Relaxed structures: Pb2Cd6Se5Te3

One point defect at a time was put into Pb2Cd6Se5Te3: Cd-on-Te antisite (site 2 of 3); Te vacancy (site 3 of 3). The perfect cell has 32 atoms. Its lattice was held, and the atoms relaxed.

Pb2Cd6Se5Te3 (P1), relaxed in HSE06:
32
Lattice="8.173 2.2398 -0.4287 -0.001 -8.9555 0.0018 -0.2768 2.2418 -14.468" pbc="T T T"
Se 4.323 -2.237 -14.596
Se 4.324 2.24 -14.597
Cd 3.082 -4.476 -13.765
Cd 3.083 0.002 -13.766
Cd 6.763 -2.237 -13.497
Cd 6.764 2.241 -13.498
Se 7.096 -4.476 -12.041
Se 7.096 0.002 -12.042
Se 2.69 -4.476 -11.165
Se 2.69 0.002 -11.166
Cd 1.376 -6.715 -10.485
Cd 1.377 -2.237 -10.486
Cd 5.172 -4.476 -10.153
Cd 5.172 0.002 -10.154
Te 5.442 -2.237 -8.474
Te 5.443 2.241 -8.475
Te 1.266 -6.714 -7.653
Te 1.267 -2.236 -7.654
Cd 7.981 -2.235 -7.329
Cd 7.981 2.243 -7.33
Cd 3.727 -6.714 -6.208
Cd 3.728 -2.236 -6.209
Se 3.767 0.003 -4.751
Se 3.766 -4.475 -4.75
Te 7.593 -2.235 -4.493
Te 7.594 2.243 -4.494
Pb 6.071 -4.474 -3.111
Pb 6.072 0.004 -3.112
Pb 1.803 -4.479 -2.135
Pb 1.804 -0.001 -2.136
Se 0.885 -6.718 -0.491
Se 0.885 -2.24 -0.492

A neutral Te vacancy (site 3 of 3) in Pb2Cd6Se5Te3 (P1), 32-atom cell, relaxed in HSE06:
31
Lattice="8.173 2.2398 -0.4287 -0.001 -8.9555 0.0018 -0.2768 2.2418 -14.468" pbc="T T T"
Se 4.233 2.24 -14.622
Se 4.194 -2.239 -14.445
Cd 2.984 -4.524 -13.655
Cd 2.99 0.048 -13.632
Cd 6.676 2.26 -13.488
Cd 6.672 -2.255 -13.415
Se 6.981 -4.498 -11.951
Se 7.056 0.025 -12.031
Se 2.439 -4.564 -11.038
Se 2.572 0.102 -10.987
Cd 1.329 -2.206 -10.342
Cd 4.938 -4.442 -10.166
Cd 5.138 -0.008 -10.138
Cd 1.11 -6.731 -9.973
Te 5.545 -2.268 -8.494
Te 5.509 2.291 -8.508
Te 1.081 -2.229 -7.529
Cd 0.091 0.634 -7.398
Cd 0.09 -5.131 -7.338
Cd 3.675 -2.246 -6.36
Cd 4.519 -6.686 -5.897
Te 7.756 -2.355 -4.755
Se 3.816 -0.017 -4.797
Te 7.604 2.327 -4.76
Se 3.808 -4.43 -4.744
Pb 6.246 -0.078 -3.355
Pb 6.202 -4.423 -3.168
Pb 1.802 -4.506 -2.122
Pb 1.742 0.013 -2.116
Se 0.802 -6.739 -0.478
Se 0.826 -2.229 -0.504

A neutral Te vacancy (site 3 of 3) in Pb2Cd6Se5Te3 (P1), 32-atom cell, relaxed in PBEsol:
31
Lattice="8.0646 2.2157 -0.4332 -0.0003 -8.8616 0.0006 -0.2551 2.2163 -14.2798" pbc="T T T"
Se 4.197 2.214 -14.496
Se 4.155 -2.215 -14.305
Cd 2.948 -4.481 -13.505
Cd 2.95 0.051 -13.475
Cd 6.603 2.243 -13.326
Cd 6.603 -2.238 -13.246
Se 6.976 0.028 -11.886
Se 6.899 -4.454 -11.79
Se 2.382 -4.526 -10.911
Se 2.534 0.117 -10.849
Cd 1.327 -2.178 -10.19
Cd 4.855 -4.386 -10.047
Cd 5.076 -0.007 -10.017
Cd 1.093 -6.661 -9.765
Te 5.487 -2.243 -8.379
Te 5.433 2.274 -8.399
Te 1.055 -2.215 -7.399
Cd 0.126 -5.12 -7.274
Cd 0.106 0.637 -7.323
Cd 3.639 -2.225 -6.259
Cd 4.531 -6.615 -5.771
Te 7.67 -2.339 -4.754
Te 7.521 2.301 -4.757
Se 3.74 -0.019 -4.706
Se 3.746 -4.379 -4.649
Pb 6.203 -0.089 -3.292
Pb 6.168 -4.378 -3.087
Pb 1.811 -4.462 -2.121
Pb 1.758 0.015 -2.118
Se 0.763 -6.67 -0.483
Se 0.791 -2.206 -0.516

A neutral Te vacancy (site 3 of 3) in Pb2Cd6Se5Te3 (P1), 32-atom cell, relaxed in r2SCAN:
31
Lattice="8.1645 2.2337 -0.4281 -0.0007 -8.9321 0.0013 -0.2769 2.2351 -14.4568" pbc="T T T"
Se 4.235 2.235 -14.62
Se 4.189 -2.235 -14.416
Cd 2.973 -4.52 -13.638
Cd 2.983 0.054 -13.613
Cd 6.674 2.261 -13.48
Cd 6.673 -2.256 -13.4
Se 7.051 0.028 -12.028
Se 6.984 -4.489 -11.932
Se 2.415 -4.564 -11.026
Se 2.557 0.117 -10.973
Cd 1.327 -2.196 -10.338
Cd 4.918 -4.421 -10.179
Cd 5.126 -0.008 -10.148
Cd 1.095 -6.713 -9.893
Te 5.547 -2.261 -8.494
Te 5.493 2.29 -8.511
Te 1.075 -2.226 -7.525
Cd 0.092 0.636 -7.407
Cd 0.105 -5.139 -7.348
Cd 3.672 -2.24 -6.363
Cd 4.531 -6.667 -5.89
Te 7.759 -2.354 -4.771
Se 3.799 -0.018 -4.796
Te 7.598 2.318 -4.769
Se 3.797 -4.414 -4.74
Pb 6.24 -0.087 -3.347
Pb 6.199 -4.409 -3.155
Pb 1.817 -4.497 -2.123
Pb 1.755 0.013 -2.122
Se 0.796 -6.724 -0.47
Se 0.825 -2.225 -0.499
